Relaxed structures: Ge8S3Se2Te3

Hydrostatic pressure was applied to Ge8S3Se2Te3. The atoms and the lattice relaxed at each pressure.

Ge8S3Se2Te3 (C2/m), unstable to distortion according to a learned potential, relaxed in PBE (GPAW):
{"group": "C2/m", "cell": {"a": 26.651, "b": 4.038, "c": 7.037, "beta": 95.66}, "sites": [["Ge", "4i", 0.0562, 0, 0.1712], ["Ge", "4i", 0.0686, 0.5, 0.7104], ["Ge", "4i", 0.1828, 0, 0.5966], ["Ge", "4i", 0.1931, 0.5, 0.0517], ["S", "2b", 0, 0.5, 0], ["S", "4i", 0.1279, 0, 0.8642], ["Se", "4i", 0.2476, 0, 0.2388], ["Te", "2c", 0, 0, 0.5], ["Te", "4i", 0.1235, 0.5, 0.3744]]}

Ge8S3Se2Te3 (C2/m), unstable to distortion according to a learned potential, relaxed in PBEsol (VASP):
{"group": "C2/m", "cell": {"a": 26.12, "b": 3.978, "c": 6.844, "beta": 95.32}, "sites": [["Ge", "4i", 0.0599, 0, 0.1612], ["Ge", "4i", 0.0661, 0.5, 0.7142], ["Ge", "4i", 0.1875, 0.5, 0.0462], ["Ge", "4i", 0.1898, 0, 0.5817], ["S", "2b", 0, 0.5, 0], ["S", "4i", 0.1284, 0, 0.8735], ["Se", "4i", 0.2463, 0, 0.247], ["Te", "2c", 0, 0, 0.5], ["Te", "4i", 0.1239, 0.5, 0.3741]]}

Ge8S3Se2Te3 (C2/m), at 1.5 GPa, relaxed in r2SCAN (VASP):
{"group": "C2/m", "cell": {"a": 26.311, "b": 3.987, "c": 6.924, "beta": 95.65}, "sites": [["Ge", "4i", 0.0562, 0, 0.1707], ["Ge", "4i", 0.0688, 0.5, 0.7111], ["Ge", "4i", 0.1831, 0, 0.5946], ["Ge", "4i", 0.1932, 0.5, 0.0538], ["S", "2b", 0, 0.5, 0], ["S", "4i", 0.1282, 0, 0.8631], ["Se", "4i", 0.2474, 0, 0.2388], ["Te", "2c", 0, 0, 0.5], ["Te", "4i", 0.1236, 0.5, 0.3738]]}

Ge8S3Se2Te3 (C2/m), at 1.5 GPa, relaxed in PBE (GPAW):
{"group": "C2/m", "cell": {"a": 26.282, "b": 4.003, "c": 6.907, "beta": 95.33}, "sites": [["Ge", "4i", 0.0592, 0, 0.1641], ["Ge", "4i", 0.0666, 0.5, 0.7124], ["Ge", "4i", 0.1882, 0, 0.5855], ["Ge", "4i", 0.1888, 0.5, 0.0474], ["S", "2b", 0, 0.5, 0], ["S", "4i", 0.1286, 0, 0.8712], ["Se", "4i", 0.2466, 0, 0.2458], ["Te", "2c", 0, 0, 0.5], ["Te", "4i", 0.1238, 0.5, 0.3739]]}

Ge8S3Se2Te3 (C2/m), at 1.5 GPa, relaxed in PBEsol (VASP):
{"group": "C2/m", "cell": {"a": 25.931, "b": 3.95, "c": 6.786, "beta": 95.33}, "sites": [["Ge", "4i", 0.06, 0, 0.16], ["Ge", "4i", 0.066, 0.5, 0.7149], ["Ge", "4i", 0.1872, 0.5, 0.046], ["Ge", "4i", 0.1901, 0, 0.5808], ["S", "2b", 0, 0.5, 0], ["S", "4i", 0.1284, 0, 0.8739], ["Se", "4i", 0.246, 0, 0.2472], ["Te", "2c", 0, 0, 0.5], ["Te", "4i", 0.1239, 0.5, 0.3741]]}

Ge8S3Se2Te3 (C2/m), at 3 GPa, relaxed in r2SCAN (VASP):
{"group": "C2/m", "cell": {"a": 26.007, "b": 3.957, "c": 6.821, "beta": 95.46}, "sites": [["Ge", "4i", 0.0585, 0, 0.1656], ["Ge", "4i", 0.0675, 0.5, 0.7121], ["Ge", "4i", 0.1873, 0, 0.5871], ["Ge", "4i", 0.1898, 0.5, 0.0489], ["S", "2b", 0, 0.5, 0], ["S", "4i", 0.129, 0, 0.8691], ["Se", "4i", 0.2468, 0, 0.2442], ["Te", "2c", 0, 0, 0.5], ["Te", "4i", 0.124, 0.5, 0.3734]]}

Ge8S3Se2Te3 (C2/m), at 3 GPa, relaxed in PBE (GPAW):
{"group": "C2/m", "cell": {"a": 26.09, "b": 3.973, "c": 6.84, "beta": 95.29}, "sites": [["Ge", "4i", 0.06, 0, 0.1617], ["Ge", "4i", 0.0659, 0.5, 0.7136], ["Ge", "4i", 0.1872, 0.5, 0.0465], ["Ge", "4i", 0.1898, 0, 0.5806], ["S", "2b", 0, 0.5, 0], ["S", "4i", 0.1282, 0, 0.8737], ["Se", "4i", 0.2462, 0, 0.2473], ["Te", "2c", 0, 0, 0.5], ["Te", "4i", 0.1238, 0.5, 0.3742]]}

Ge8S3Se2Te3 (C2/m), at 3 GPa, relaxed in PBEsol (VASP):
{"group": "C2/m", "cell": {"a": 25.776, "b": 3.925, "c": 6.733, "beta": 95.38}, "sites": [["Ge", "4i", 0.06, 0, 0.1593], ["Ge", "4i", 0.0659, 0.5, 0.7155], ["Ge", "4i", 0.1869, 0.5, 0.0457], ["Ge", "4i", 0.1903, 0, 0.5801], ["S", "2b", 0, 0.5, 0], ["S", "4i", 0.1283, 0, 0.8743], ["Se", "4i", 0.2458, 0, 0.2473], ["Te", "2c", 0, 0, 0.5], ["Te", "4i", 0.1238, 0.5, 0.3742]]}

Ge8S3Se2Te3 (C2/m), at 4.5 GPa, relaxed in r2SCAN (VASP):
{"group": "C2/m", "cell": {"a": 25.84, "b": 3.932, "c": 6.741, "beta": 95.45}, "sites": [["Ge", "4i", 0.0599, 0, 0.162], ["Ge", "4i", 0.066, 0.5, 0.7134], ["Ge", "4i", 0.1874, 0.5, 0.047], ["Ge", "4i", 0.1898, 0, 0.5801], ["S", "2b", 0, 0.5, 0], ["S", "4i", 0.1286, 0, 0.8733], ["Se", "4i", 0.2463, 0, 0.247], ["Te", "2c", 0, 0, 0.5], ["Te", "4i", 0.124, 0.5, 0.374]]}

Ge8S3Se2Te3 (C2/m), at 4.5 GPa, relaxed in PBE (GPAW):
{"group": "C2/m", "cell": {"a": 25.921, "b": 3.946, "c": 6.782, "beta": 95.32}, "sites": [["Ge", "4i", 0.0601, 0, 0.1607], ["Ge", "4i", 0.0658, 0.5, 0.7143], ["Ge", "4i", 0.187, 0.5, 0.0463], ["Ge", "4i", 0.1901, 0, 0.58], ["S", "2b", 0, 0.5, 0], ["S", "4i", 0.1282, 0, 0.8741], ["Se", "4i", 0.246, 0, 0.2475], ["Te", "2c", 0, 0, 0.5], ["Te", "4i", 0.1238, 0.5, 0.3744]]}

Ge8S3Se2Te3 (C2/m), at 4.5 GPa, relaxed in PBEsol (VASP):
{"group": "C2/m", "cell": {"a": 25.628, "b": 3.901, "c": 6.684, "beta": 95.43}, "sites": [["Ge", "4i", 0.06, 0, 0.1587], ["Ge", "4i", 0.0659, 0.5, 0.7161], ["Ge", "4i", 0.1869, 0.5, 0.0454], ["Ge", "4i", 0.1904, 0, 0.58], ["S", "2b", 0, 0.5, 0], ["S", "4i", 0.1284, 0, 0.8743], ["Se", "4i", 0.2456, 0, 0.2473], ["Te", "2c", 0, 0, 0.5], ["Te", "4i", 0.1238, 0.5, 0.3743]]}

Ge8S3Se2Te3 (C2/m), at 6 GPa, relaxed in r2SCAN (VASP):
{"group": "C2/m", "cell": {"a": 25.692, "b": 3.907, "c": 6.692, "beta": 95.45}, "sites": [["Ge", "4i", 0.06, 0, 0.1611], ["Ge", "4i", 0.0659, 0.5, 0.7143], ["Ge", "4i", 0.1873, 0.5, 0.0472], ["Ge", "4i", 0.1899, 0, 0.5795], ["S", "2b", 0, 0.5, 0], ["S", "4i", 0.1286, 0, 0.8741], ["Se", "4i", 0.2462, 0, 0.2474], ["Te", "2c", 0, 0, 0.5], ["Te", "4i", 0.1239, 0.5, 0.3741]]}

Ge8S3Se2Te3 (C2/m), at 6 GPa, relaxed in PBE (GPAW):
{"group": "C2/m", "cell": {"a": 25.759, "b": 3.923, "c": 6.732, "beta": 95.37}, "sites": [["Ge", "4i", 0.0601, 0, 0.1601], ["Ge", "4i", 0.0658, 0.5, 0.7149], ["Ge", "4i", 0.1868, 0.5, 0.046], ["Ge", "4i", 0.1902, 0, 0.5797], ["S", "2b", 0, 0.5, 0], ["S", "4i", 0.1282, 0, 0.8743], ["Se", "4i", 0.2458, 0, 0.2475], ["Te", "2c", 0, 0, 0.5], ["Te", "4i", 0.1238, 0.5, 0.3744]]}

Ge8S3Se2Te3 (C2/m), at 6 GPa, relaxed in PBEsol (VASP):
{"group": "C2/m", "cell": {"a": 25.492, "b": 3.88, "c": 6.638, "beta": 95.47}, "sites": [["Ge", "4i", 0.06, 0, 0.1581], ["Ge", "4i", 0.0659, 0.5, 0.7165], ["Ge", "4i", 0.1868, 0.5, 0.0453], ["Ge", "4i", 0.1905, 0, 0.5801], ["S", "2b", 0, 0.5, 0], ["S", "4i", 0.1284, 0, 0.8743], ["Se", "4i", 0.2455, 0, 0.2472], ["Te", "2c", 0, 0, 0.5], ["Te", "4i", 0.1238, 0.5, 0.3743]]}
